Relaxed structures: Ge2SbGaTe5

Biaxial strain was applied to Ge2SbGaTe5 in the (0001) plane. Positive strain is tensile. Indices refer to the conventional cell of the ordered crystal (P3m1). The atoms and the rest of the lattice relaxed, so that the only stress is the imposed one.

Ge2SbGaTe5 (P3m1), +1% biaxial strain in the (0001) plane, relaxed in rev-vdW-DF2 (VASP):
{"group": "P3m1", "cell": {"a": 4.237, "c": 16.575}, "sites": [["Ga", "1a", 0, 0, 0.3244], ["Ge", "1b", "1/3", "2/3", 0.9013], ["Ge", "1c", "2/3", "1/3", 0.1106], ["Sb", "1a", 0, 0, 0.6749], ["Te", "1a", 0, 0, 0.0049], ["Te", "1b", "1/3", "2/3", 0.2096], ["Te", "1b", "1/3", "2/3", 0.5691], ["Te", "1c", "2/3", "1/3", 0.4063], ["Te", "1c", "2/3", "1/3", 0.7991]]}

Ge2SbGaTe5 (P3m1), +2% biaxial strain in the (0001) plane, relaxed in rev-vdW-DF2 (VASP):
{"group": "P3m1", "cell": {"a": 4.278, "c": 16.366}, "sites": [["Ga", "1a", 0, 0, 0.3248], ["Ge", "1b", "1/3", "2/3", 0.9012], ["Ge", "1c", "2/3", "1/3", 0.1107], ["Sb", "1a", 0, 0, 0.6741], ["Te", "1a", 0, 0, 0.0053], ["Te", "1b", "1/3", "2/3", 0.2099], ["Te", "1b", "1/3", "2/3", 0.5682], ["Te", "1c", "2/3", "1/3", 0.4068], ["Te", "1c", "2/3", "1/3", 0.7991]]}

Ge2SbGaTe5 (P3m1), +3% biaxial strain in the (0001) plane, relaxed in rev-vdW-DF2 (VASP):
{"group": "P3m1", "cell": {"a": 4.32, "c": 16.148}, "sites": [["Ga", "1a", 0, 0, 0.3255], ["Ge", "1b", "1/3", "2/3", 0.9007], ["Ge", "1c", "2/3", "1/3", 0.1108], ["Sb", "1a", 0, 0, 0.6732], ["Te", "1a", 0, 0, 0.0057], ["Te", "1b", "1/3", "2/3", 0.2104], ["Te", "1b", "1/3", "2/3", 0.5671], ["Te", "1c", "2/3", "1/3", 0.4077], ["Te", "1c", "2/3", "1/3", 0.7989]]}

Ge2SbGaTe5 (P3m1), +3% biaxial strain in the (0001) plane, other dimensions held, relaxed in rev-vdW-DF2 (VASP):
{"group": "P3m1", "cell": {"a": 4.32, "c": 16.767}, "sites": [["Ga", "1a", 0, 0, 0.3223], ["Ge", "1b", "1/3", "2/3", 0.9022], ["Ge", "1c", "2/3", "1/3", 0.1093], ["Sb", "1a", 0, 0, 0.6788], ["Te", "1a", 0, 0, 0.0039], ["Te", "1b", "1/3", "2/3", 0.2058], ["Te", "1b", "1/3", "2/3", 0.5759], ["Te", "1c", "2/3", "1/3", 0.401], ["Te", "1c", "2/3", "1/3", 0.8007]]}
